Hg2Cd2O3Se (P4/mmm)

This crystal was modelled from Mg2Cd2O3S (P4/mmm; itself made from MgO by substitution) by replacing Mg by Ca, then replacing Ca by Hg, then replacing S by Se.

Structure relaxed by PBEsol in the program VASP. Relaxed separately: the machine-learned potential MACE-MPA-0.

Computing times, on virtual CPUs of a shared server
Method | k-points | One run
PBEsol (VASP) | 10×10×4 | 2.8 min on 2 CPUs
MACE-MPA-0 | n/a | under 1 s on 1 CPU
One run is the wall time to compute the 8-atom cell from scratch, at fixed geometry with those k-points, plus any analysis of its bands, orbitals and charges, which differs between methods.

A machine-learned potential finds that this structure, once disturbed, distorts and gains at least 95 meV per atom. The density of states is a broadened average over interpolated bands, and can be 20% or more from the value at the Fermi level itself.

The crystal is tetragonal (P4/mmm). Its primitive cell in POSCAR format:
Hg2Cd2O3Se
1.0
3.664 0 0
0 3.664 0
0 0 9.7627
O Hg Se Cd
3 2 1 2
Direct
0 0 0
0.5 0.5 0.2266
0.5 0.5 0.7734
0.5 0.5 0
0.5 0.5 0.5
0 0 0.5
0 0 0.78
0 0 0.22

Method | Formation energy (eV/atom) | Volume per atom (Å³) | Density of states at E_F (states/eV per atom) | Highest phonon at Γ (cm⁻¹)
PBEsol | −0.441 | 16.38 | 0.18 | n/a
MACE-MPA-0 | −0.500 | 17.47 | n/a | 512

It has no band gap in PBEsol, and the states at the Fermi level are mainly O p and Hg d.

At 0 K, local-orbital PBEsol in the program SIESTA finds it unstable, with imaginary vibration at the zone centre (down to 92i cm⁻¹).